Relaxed structures: ZnO

The amount of Cu in ZnO was varied, by putting it in place of one Zn atom (site 1 of 2) in cells of 32 and 8 atoms. In each cell the atoms and the lattice relaxed.

ZnO (P63mc), relaxed in LDA+U (SIESTA):
{"group": "P6_3mc", "cell": {"a": 3.198, "c": 10.369}, "sites": [["O", "2a", 0, 0, 0.1882], ["O", "2b", "1/3", "2/3", 0.438], ["Zn", "2a", 0, 0, 0.4993], ["Zn", "2b", "1/3", "2/3", 0.2495]]}

Cu substituting for Zn (site 1 of 2) in ZnO (P63mc), 6.25% Cu, spin-polarized, relaxed in r2SCAN (VASP):
{"group": "P3m1", "cell": {"a": 6.454, "c": 10.523}, "sites": [["Cu", "1a", 0, 0, 0.7503], ["O", "1a", 0, 0, 0.9406], ["O", "1b", "1/3", "2/3", 0.4382], ["O", "1c", "2/3", "1/3", 0.1874], ["O", "1c", "2/3", "1/3", 0.6878], ["O", "3d", 0.0002, 0.5001, 0.9373], ["O", "3d", 0.1665, 0.333, 0.6873], ["O", "3d", 0.167, 0.334, 0.1881], ["O", "3d", 0.3335, 0.1667, 0.4374], ["Zn", "1b", "1/3", "2/3", 0.2506], ["Zn", "1c", "2/3", "1/3", 0.4994], ["Zn", "1c", "2/3", "1/3", 0.9994], ["Zn", "3d", 0.1663, 0.3327, 0.4994], ["Zn", "3d", 0.1666, 0.3331, 0.9997], ["Zn", "3d", 0.3332, 0.1666, 0.2495], ["Zn", "3d", 0.5, 0, 0.7499]]}

Cu substituting for Zn (site 1 of 2) in ZnO (P63mc), 6.25% Cu, spin-polarized, relaxed in PBE (VASP):
{"group": "P3m1", "cell": {"a": 6.545, "c": 10.681}, "sites": [["Cu", "1a", 0, 0, 0.7492], ["O", "1a", 0, 0, 0.9401], ["O", "1b", "1/3", "2/3", 0.4379], ["O", "1c", "2/3", "1/3", 0.1876], ["O", "1c", "2/3", "1/3", 0.6879], ["O", "3d", 0.0003, 0.5002, 0.9374], ["O", "3d", 0.1667, 0.3333, 0.6873], ["O", "3d", 0.1669, 0.3338, 0.1882], ["O", "3d", 0.3335, 0.1667, 0.4375], ["Zn", "1b", "1/3", "2/3", 0.2502], ["Zn", "1c", "2/3", "1/3", 0.4995], ["Zn", "1c", "2/3", "1/3", 0.9996], ["Zn", "3d", 0.1662, 0.3325, 0.9998], ["Zn", "3d", 0.1664, 0.3329, 0.4994], ["Zn", "3d", 0.3332, 0.1666, 0.2496], ["Zn", "3d", 0.5001, 0.0001, 0.7502]]}

Cu substituting for Zn (site 1 of 2) in ZnO (P63mc), 6.25% Cu, spin-polarized, relaxed in LDA+U (SIESTA):
{"group": "P3m1", "cell": {"a": 6.381, "c": 10.398}, "sites": [["Cu", "1a", 0, 0, 0.7499], ["O", "1a", 0, 0, 0.9405], ["O", "1b", "1/3", "2/3", 0.4379], ["O", "1c", "2/3", "1/3", 0.1875], ["O", "1c", "2/3", "1/3", 0.6879], ["O", "3d", 0.0004, 0.5002, 0.9375], ["O", "3d", 0.1667, 0.3335, 0.6872], ["O", "3d", 0.1669, 0.3339, 0.1882], ["O", "3d", 0.3335, 0.1667, 0.4375], ["Zn", "1b", "1/3", "2/3", 0.2501], ["Zn", "1c", "2/3", "1/3", 0.4993], ["Zn", "1c", "2/3", "1/3", 0.9993], ["Zn", "3d", 0.1663, 0.3326, 0.9998], ["Zn", "3d", 0.1665, 0.3329, 0.4993], ["Zn", "3d", 0.3333, 0.1666, 0.2495], ["Zn", "3d", 0.5, 0, 0.75]]}

Cu substituting for Zn (site 1 of 2) in ZnO (P63mc), 25% Cu, spin-polarized, relaxed in r2SCAN (VASP):
8
Lattice="-1.6058 2.7814 0 -1.6058 -2.7814 0 0 0 10.5352" pbc="T T T"
O 0 0 1.983
Zn -1.606 -0.927 2.632
O -1.606 -0.927 4.612
Zn 0 0 5.266
O 0 0 7.242
Cu -1.606 0.927 7.892
O -1.606 0.927 9.888
Zn 0 0 10.527

Cu substituting for Zn (site 1 of 2) in ZnO (P63mc), 25% Cu, spin-polarized, relaxed in PBE (VASP):
8
Lattice="-1.6325 2.8276 0 -1.6325 -2.8276 0 0 0 10.6038" pbc="T T T"
O 0 0 1.998
Zn -1.632 -0.943 2.641
O -1.632 -0.943 4.659
Zn 0 0 5.312
O 0 0 7.331
Cu -1.632 0.943 7.907
O -1.632 0.943 9.947
Zn 0 0 10.573

Cu substituting for Zn (site 1 of 2) in ZnO (P63mc), 25% Cu, spin-polarized, relaxed in revPBE (Quantum ESPRESSO):
8
Lattice="-1.6408 2.8419 0 -1.6408 -2.8419 0 0 0 10.7259" pbc="T T T"
O 0 0 2.021
Zn -1.641 -0.947 2.674
O -1.641 -0.947 4.703
Zn 0 0 5.363
O 0 0 7.389
Cu -1.641 0.947 8.022
O -1.641 0.947 10.069
Zn 0 0 10.708

Cu substituting for Zn (site 1 of 2) in ZnO (P63mc), 25% Cu, spin-polarized, relaxed in LDA+U (SIESTA):
8
Lattice="-1.5935 2.76 0 -1.5935 -2.76 0 0 0 10.3061" pbc="T T T"
O 0 0 1.941
Zn -1.593 -0.92 2.565
O -1.593 -0.92 4.528
Zn 0 0 5.165
O 0 0 7.123
Cu -1.593 0.92 7.687
O -1.593 0.92 9.673
Zn 0 0 10.273
